Zr2Ti4MoN7 (C2/m)

The starting structure is that of TiN (Fm-3m), with 2/7 of the Ti replaced by Zr and 1/7 of the Ti replaced by Mo in one ordered arrangement.

We optimised the atoms and lattice with plane-wave PBEsol in our DFT code, keeping the symmetry. We then ran the hybrid HSE06 (our DFT code) on the result. For comparison we relaxed it with the machine-learned potential PET-MAD-S 1.6.

Computing times, on virtual CPUs of a shared AMD EPYC server
Method | k-points | One run
PBEsol (our DFT code) | 8×8×5 | 1.9 min on 1 CPU
r2SCAN (VASP) | 8×8×5 | not given
MS0 (VASP) | 8×8×5 | not given
HSE06 (our DFT code) | 8×8×5 | 93 s on 8 CPUs
PET-MAD-S 1.6 | n/a | under 1 s on 1 CPU
One run is the wall time to compute the 14-atom cell from scratch, at fixed geometry with those k-points, plus any analysis of its bands, orbitals and charges, which differs between methods.

PBEsol: This metal's phonons change too much with the k-mesh or smearing to give. HSE06 tends to make a metal's bands too wide and its moments too large, so a GGA is often nearer to measurement. The density of states is a broadened average over interpolated bands, and can be 20% or more from the value at the Fermi level itself.

The crystal is monoclinic (C2/m). Its primitive cell in POSCAR format:
Zr2Ti4MoN7
1.0
4.841 -2.1706 -0.0198
4.841 2.1706 -0.0198
-0.9959 0 6.7592
N Ti Zr Mo
7 4 2 1
Direct
0.637 0.637 0.4241
0.2205 0.2205 0.1366
0.7795 0.7795 0.8634
0.363 0.363 0.5759
0.9201 0.9201 0.2798
0.5 0.5 0
0.0799 0.0799 0.7202
0.432 0.432 0.2758
0.568 0.568 0.7242
0.713 0.713 0.132
0.287 0.287 0.868
0.8575 0.8575 0.5796
0.1425 0.1425 0.4204
0 0 0

Property | Method and value
Formation energy (eV/atom) | PBEsol gives −1.665, PET-MAD-S 1.6 gives −1.709
Volume per atom (Å³) | PBEsol gives 10.14, PET-MAD-S 1.6 gives 10.40
Bulk modulus (GPa) | PBEsol gives 287, PET-MAD-S 1.6 gives 245
Density of states within 0.4 eV of E_F (states/eV per atom) | PBEsol gives 0.44, HSE06 gives 0.35

It has no band gap in PBEsol. It has none in HSE06 either.

At 0 K, PET-MAD-S 1.6 finds it unstable, with imaginary vibration at the zone centre (down to 205i cm⁻¹).